Relaxed structures: Ga4GeSiO10

One point defect at a time was put into Ga4GeSiO10: Ga vacancy (site 1 of 2); H interstitial. The perfect cell has 32 atoms. Its lattice was held, and the atoms relaxed.

Ga4GeSiO10 (P-1), relaxed in r2SCAN (VASP):
{"group": "P-1", "cell": {"a": 4.85, "b": 5.47, "c": 6.795, "alpha": 108.77, "beta": 90.23, "gamma": 115.8}, "sites": [["Ga", "2i", 0.1388, 0.2686, 0.2304], ["Ga", "2i", 0.14, 0.2845, 0.7389], ["Ge", "1f", 0.5, 0, 0.5], ["O", "2i", 0.1047, 0.8388, 0.0469], ["O", "2i", 0.1676, 0.6368, 0.3555], ["O", "2i", 0.2579, 0.1753, 0.4603], ["O", "2i", 0.3198, 0.0036, 0.7585], ["O", "2i", 0.4721, 0.6556, 0.8632], ["Si", "1d", 0.5, 0, 0]]}

Ga4GeSiO10 (P-1), relaxed in PBEsol (VASP):
{"group": "P-1", "cell": {"a": 4.861, "b": 5.471, "c": 6.804, "alpha": 108.66, "beta": 90.32, "gamma": 115.84}, "sites": [["Ga", "2i", 0.1392, 0.2841, 0.7385], ["Ga", "2i", 0.1403, 0.2698, 0.23], ["Ge", "1f", 0.5, 0, 0.5], ["O", "2i", 0.1046, 0.8383, 0.0467], ["O", "2i", 0.1667, 0.6362, 0.3561], ["O", "2i", 0.2574, 0.1752, 0.46], ["O", "2i", 0.3194, 0.0041, 0.7588], ["O", "2i", 0.4717, 0.6543, 0.8629], ["Si", "1d", 0.5, 0, 0]]}

A neutral Ga vacancy (site 1 of 2) in Ga4GeSiO10 (P-1), 32-atom cell, spin-polarized, relaxed in r2SCAN (VASP) (doubtful: the cell, or its vacuum, may be too small for this result):
31
Lattice="2.4468 4.9353 0.0642 2.4167 -2.389 -6.3746 -4.8362 2.5029 -6.3075" pbc="T T T"
Ga -2.494 0.876 -11.162
Ga 0.081 2.974 -11.059
O 0.803 4.618 -9.825
Ge 2.418 3.748 -9.383
Ge -2.406 3.767 -9.43
O -0.788 2.833 -9.325
O 0.688 0.289 -8.561
O -1.603 5.244 -8.573
Ga 0.078 1.939 -7.853
O 1.685 2.997 -7.848
O -3.305 3.205 -7.81
O -1.613 1.38 -7.217
O 3.19 1.112 -7.093
O 1.548 -1.507 -6.65
O -0.997 3.408 -6.578
Si -2.46 2.502 -6.257
Si 2.445 2.533 -6.318
O 0.898 1.658 -5.991
O -1.458 6.435 -6.042
O 1.752 3.912 -5.472
O -3.167 3.796 -5.33
Ga 0.069 3.257 -4.886
O 3.287 1.957 -4.761
Ga -0.042 0.492 -4.711
O -1.573 1.841 -4.74
O 1.641 -0.135 -4.049
O -0.702 4.7 -4.026
O 0.869 2.29 -3.372
O -0.797 0.304 -2.899
Ga -0.021 2.087 -1.639
Ga 2.417 4.217 -1.395

A neutral Ga vacancy (site 1 of 2) in Ga4GeSiO10 (P-1), 32-atom cell, spin-polarized, relaxed in PBEsol (VASP) (doubtful: the cell, or its vacuum, may be too small for this result):
31
Lattice="2.4535 4.9347 0.0635 2.4271 -2.3894 -6.3879 -4.8417 2.4998 -6.3136" pbc="T T T"
Ga -2.432 0.898 -11.141
Ga 0.081 3.006 -11.005
O 0.803 4.58 -9.882
Ge -2.373 3.78 -9.426
Ge 2.404 3.792 -9.417
O -0.875 2.678 -9.332
O 0.694 0.313 -8.579
O -1.581 5.19 -8.565
Ga 0.07 1.965 -7.854
O 1.697 3.021 -7.854
O -3.306 3.159 -7.827
O -1.636 1.324 -7.182
O 3.189 1.119 -7.148
O 1.566 -1.496 -6.639
O -0.97 3.401 -6.609
Si -2.484 2.541 -6.287
Si 2.488 2.535 -6.321
O 0.908 1.671 -6.008
O -1.461 6.444 -6.042
O 1.768 3.928 -5.481
O -3.151 3.861 -5.388
Ga 0.087 3.274 -4.9
O -1.569 1.854 -4.78
O 3.308 1.941 -4.784
Ga -0.016 0.503 -4.691
O 1.643 -0.122 -4.062
O -0.691 4.693 -4.019
O 0.858 2.281 -3.383
O -0.805 0.339 -2.886
Ga -0.04 2.052 -1.645
Ga 2.45 4.141 -1.44

A neutral H interstitial in Ga4GeSiO10 (P-1), 32-atom cell, relaxed in r2SCAN (VASP):
33
Lattice="2.4468 4.9353 0.0642 2.4167 -2.389 -6.3746 -4.8362 2.5029 -6.3075" pbc="T T T"
Ga -2.447 0.795 -11.201
Ga -0.046 2.926 -11.024
O 0.802 4.68 -9.722
H 1.097 1.03 -9.391
O -0.847 2.733 -9.243
O 0.786 0.416 -8.641
O -1.696 5.128 -8.547
Ga -0.014 4.542 -7.968
O -3.315 3.058 -7.823
O 1.539 3.125 -7.808
Ga -0.106 1.814 -7.683
O -1.764 1.092 -7.185
O 3.112 1.133 -7.195
O 1.484 -1.507 -6.672
O -0.925 3.365 -6.617
Si -2.473 2.434 -6.299
Si 2.43 2.482 -6.318
O 0.885 1.562 -6.006
O -1.534 6.433 -5.962
O -3.162 3.783 -5.439
O 1.73 3.828 -5.433
Ga 0.057 3.154 -4.913
O -1.578 1.798 -4.812
O 3.279 1.854 -4.808
Ga -0.015 0.394 -4.665
O 1.659 -0.215 -4.087
O -0.826 4.532 -3.994
O 0.798 2.173 -3.381
Ge 2.4 1.202 -3.162
Ge -0.037 6.029 -3.127
O -0.834 0.221 -2.904
Ga 0.028 1.964 -1.592
Ga 2.404 4.106 -1.422

A neutral H interstitial in Ga4GeSiO10 (P-1), 32-atom cell, relaxed in PBEsol (VASP):
33
Lattice="2.4535 4.9347 0.0635 2.4271 -2.3894 -6.3879 -4.8417 2.4998 -6.3136" pbc="T T T"
Ga -2.442 0.796 -11.219
Ga -0.036 2.921 -11.039
O 0.814 4.673 -9.74
H 1.128 1.079 -9.431
O -0.837 2.731 -9.254
O 0.796 0.418 -8.673
O -1.687 5.131 -8.563
Ga -0.011 4.534 -7.986
O -3.321 3.053 -7.829
O 1.553 3.13 -7.823
Ga -0.105 1.797 -7.696
O -1.761 1.081 -7.196
O 3.127 1.124 -7.212
O 1.494 -1.506 -6.682
O -0.925 3.361 -6.621
Si -2.476 2.427 -6.306
Si 2.443 2.48 -6.332
O 0.894 1.557 -6.021
O -1.532 6.42 -5.968
O -3.167 3.781 -5.438
O 1.738 3.831 -5.44
Ga 0.067 3.155 -4.926
O -1.583 1.785 -4.815
O 3.295 1.851 -4.82
Ga -0.01 0.391 -4.667
O 1.66 -0.223 -4.089
O -0.831 4.51 -3.975
O 0.803 2.173 -3.39
Ge 2.408 1.202 -3.169
Ge -0.028 6.043 -3.125
O -0.835 0.229 -2.902
Ga 0.023 1.961 -1.601
Ga 2.407 4.099 -1.422
